Relaxed structures: Hf4ZrS8Te2

One point defect at a time was put into a sheet of Hf4ZrS8Te2: S vacancy (site 2 of 4); Zr-on-Hf antisite (5-fold site). The perfect cell has 30 atoms. Its lattice was held, and the atoms relaxed.

A sheet of Hf4ZrS8Te2, relaxed in HSE06:
30
Lattice="-16.1527 0.0149 0 0.8545 -7.4109 0 0 0 16.4865" pbc="T T F"
Te -6.805 -4.539 6.227
Te -7.232 -0.834 6.227
S -9.867 -6.77 6.736
S -10.294 -3.064 6.736
S -3.289 -6.011 6.908
S -13.244 -5.282 6.872
S -3.716 -2.306 6.908
S -13.671 -1.576 6.872
S -0.43 -3.804 7.022
S -0.857 -0.099 7.022
Hf -8.999 -4.792 8.108
Hf -9.426 -1.087 8.108
Zr -11.917 -7.006 8.243
Hf -5.519 -6.268 8.159
Zr -12.344 -3.301 8.243
Hf -5.946 -2.563 8.159
Hf -2.59 -4.053 8.327
Hf -3.017 -0.348 8.327
Hf -15.263 -5.515 8.378
Hf -15.69 -1.809 8.378
S -7.679 -6.517 9.465
S -8.106 -2.812 9.465
S -11.018 -5.025 9.614
S -4.82 -4.31 9.579
S -11.445 -1.32 9.614
S -5.247 -0.605 9.579
S -13.967 -7.243 9.751
S -14.395 -3.537 9.751
Te -1.304 -5.782 10.259
Te -1.731 -2.077 10.259

A neutral S vacancy (site 2 of 4) in a sheet of Hf4ZrS8Te2, 30-atom cell, relaxed in HSE06:
29
Lattice="-16.1527 0.0149 0 0.8545 -7.4109 0 0 0 16.4865" pbc="T T F"
Te -6.834 -4.546 6.131
Te -7.238 -0.837 6.149
S -9.878 -6.766 6.72
S -10.303 -3.071 6.72
S -3.282 -6.011 6.795
S -3.715 -2.306 6.847
S -13.22 -5.274 6.943
S -0.399 -3.724 7.097
S -0.811 -0.171 7.098
Hf -8.966 -4.783 8.05
Hf -5.598 -6.279 8.076
Hf -5.985 -2.561 8.075
Hf -9.482 -1.099 8.071
Hf -2.662 -4.106 8.251
Hf -3.1 -0.314 8.251
Zr -11.713 -6.684 8.426
Hf -15.209 -5.509 8.393
Zr -12.077 -3.564 8.436
Hf 0.165 -1.859 8.689
S -7.653 -6.534 9.427
S -8.081 -2.794 9.419
S -4.84 -4.319 9.496
S -11.504 -1.324 9.504
S -5.269 -0.601 9.51
S -13.896 -7.305 9.684
S -14.343 -3.463 9.69
S -10.807 -5.001 9.978
Te -1.36 -5.789 10.206
Te -1.95 -2.101 10.347

A neutral S vacancy (site 2 of 4) in a sheet of Hf4ZrS8Te2, 30-atom cell, relaxed in PBEsol:
29
Lattice="-15.9231 -0.0076 0 0.8322 -7.2177 0 0 0 16.4865" pbc="T T F"
Te -6.779 -4.474 6.118
Te -7.16 -0.856 6.144
S -3.284 -5.859 6.709
S -9.768 -6.618 6.759
S -10.175 -3.016 6.756
S -3.713 -2.248 6.768
S -12.98 -5.155 6.955
S -0.404 -3.647 7.003
S -0.811 -0.141 7.016
Hf -5.489 -6.103 8.098
Hf -8.757 -4.677 8.093
Hf -5.873 -2.482 8.095
Hf -9.302 -1.09 8.115
Hf -2.638 -4.014 8.188
Hf -3.069 -0.326 8.188
Hf -15.023 -5.371 8.344
Zr -11.563 -6.607 8.482
Zr -11.929 -3.43 8.483
Hf 0.112 -1.809 8.617
S -7.529 -6.38 9.499
S -4.741 -4.213 9.525
S -7.949 -2.738 9.492
S -5.184 -0.596 9.551
S -13.746 -7.154 9.683
S -14.172 -3.365 9.688
S -11.283 -1.305 9.652
S -10.662 -4.895 9.958
Te -1.347 -5.597 10.184
Te -1.955 -2 10.316

A neutral S vacancy (site 2 of 4) in a sheet of Hf4ZrS8Te2, 30-atom cell, relaxed in r2SCAN:
29
Lattice="-16.1632 0.015 0 0.8551 -7.4163 0 0 0 16.4865" pbc="T T F"
Te -6.841 -4.548 6.122
Te -7.245 -0.837 6.142
S -9.892 -6.766 6.729
S -10.315 -3.08 6.73
S -3.282 -6.016 6.794
S -3.715 -2.307 6.846
S -13.234 -5.278 6.947
S -0.401 -3.733 7.095
S -0.814 -0.166 7.095
Hf -8.935 -4.782 8.049
Hf -5.588 -6.286 8.074
Hf -5.974 -2.559 8.073
Hf -9.483 -1.099 8.063
Hf -2.664 -4.11 8.248
Hf -3.1 -0.315 8.248
Zr -11.733 -6.704 8.441
Hf -15.232 -5.514 8.39
Zr -12.1 -3.554 8.451
Hf 0.164 -1.861 8.68
S -7.653 -6.542 9.419
S -8.083 -2.792 9.413
S -4.844 -4.323 9.49
S -11.503 -1.323 9.519
S -5.277 -0.602 9.51
S -13.919 -7.314 9.691
S -14.366 -3.465 9.699
S -10.808 -5.004 9.963
Te -1.364 -5.794 10.211
Te -1.945 -2.102 10.344

A neutral Zr-on-Hf antisite (5-fold site) in a sheet of Hf4ZrS8Te2, 30-atom cell, relaxed in HSE06:
30
Lattice="-16.1527 0.0149 0 0.8545 -7.4109 0 0 0 16.4865" pbc="T T F"
Te -6.803 -4.539 6.225
Te -7.231 -0.834 6.227
S -9.873 -6.761 6.737
S -10.298 -3.075 6.737
S -3.289 -6.011 6.904
S -13.247 -5.282 6.872
S -3.716 -2.306 6.905
S -13.671 -1.576 6.871
S -0.43 -3.804 7.017
S -0.857 -0.099 7.018
Hf -9.002 -4.792 8.11
Zr -9.42 -1.086 8.118
Zr -11.919 -7.007 8.244
Hf -5.515 -6.265 8.16
Zr -12.347 -3.301 8.244
Hf -5.941 -2.565 8.16
Hf -2.585 -4.053 8.323
Hf -3.015 -0.347 8.324
Hf -15.262 -5.515 8.376
Hf -15.691 -1.809 8.376
S -7.67 -6.502 9.471
S -8.094 -2.825 9.471
S -11.019 -5.025 9.617
S -4.815 -4.31 9.579
S -11.464 -1.322 9.62
S -5.245 -0.605 9.577
S -13.972 -7.242 9.75
S -14.399 -3.538 9.75
Te -1.307 -5.783 10.256
Te -1.732 -2.077 10.256

A neutral Zr-on-Hf antisite (5-fold site) in a sheet of Hf4ZrS8Te2, 30-atom cell, relaxed in PBEsol:
30
Lattice="-15.9231 -0.0076 0 0.8322 -7.2177 0 0 0 16.4865" pbc="T T F"
Te -6.705 -4.434 6.242
Te -7.137 -0.827 6.244
S -9.72 -6.589 6.737
S -10.13 -3.014 6.737
S -13.046 -5.16 6.808
S -13.47 -1.549 6.818
S -3.3 -5.865 6.862
S -0.439 -3.706 6.943
S -3.707 -2.257 6.857
S -0.849 -0.1 6.943
Zr -11.754 -6.842 8.246
Hf -5.455 -6.112 8.232
Hf -8.902 -4.682 8.171
Zr -12.172 -3.229 8.243
Hf -5.87 -2.505 8.228
Zr -9.316 -1.075 8.179
Hf -15.022 -5.388 8.31
Hf -2.555 -3.954 8.254
Hf -15.446 -1.782 8.315
Hf -2.972 -0.343 8.251
S -7.565 -6.336 9.551
S -4.712 -4.2 9.628
S -7.971 -2.768 9.55
S -5.119 -0.592 9.618
S -13.811 -7.078 9.746
S -10.877 -4.912 9.67
S -14.227 -3.469 9.744
S -11.327 -1.305 9.691
Te -1.282 -5.63 10.237
Te -1.714 -2.024 10.242

A neutral Zr-on-Hf antisite (5-fold site) in a sheet of Hf4ZrS8Te2, 30-atom cell, relaxed in r2SCAN:
30
Lattice="-16.1632 0.015 0 0.8551 -7.4163 0 0 0 16.4865" pbc="T T F"
Te -6.802 -4.542 6.215
Te -7.225 -0.833 6.215
S -9.882 -6.76 6.727
S -10.305 -3.083 6.727
S -3.285 -6.015 6.909
S -13.268 -5.287 6.873
S -3.713 -2.307 6.91
S -13.692 -1.579 6.872
S -0.431 -3.807 7.029
S -0.86 -0.1 7.03
Hf -9.008 -4.796 8.1
Zr -9.422 -1.087 8.106
Zr -11.927 -7.012 8.247
Hf -5.515 -6.268 8.158
Zr -12.356 -3.303 8.246
Hf -5.941 -2.568 8.158
Hf -2.586 -4.056 8.325
Hf -3.018 -0.348 8.325
Hf -15.273 -5.519 8.385
Hf -15.702 -1.81 8.385
S -7.67 -6.5 9.46
S -8.094 -2.832 9.46
S -11.016 -5.028 9.618
S -4.821 -4.313 9.574
S -11.468 -1.322 9.623
S -5.252 -0.606 9.57
S -13.987 -7.248 9.759
S -14.415 -3.542 9.758
Te -1.313 -5.788 10.265
Te -1.737 -2.079 10.265
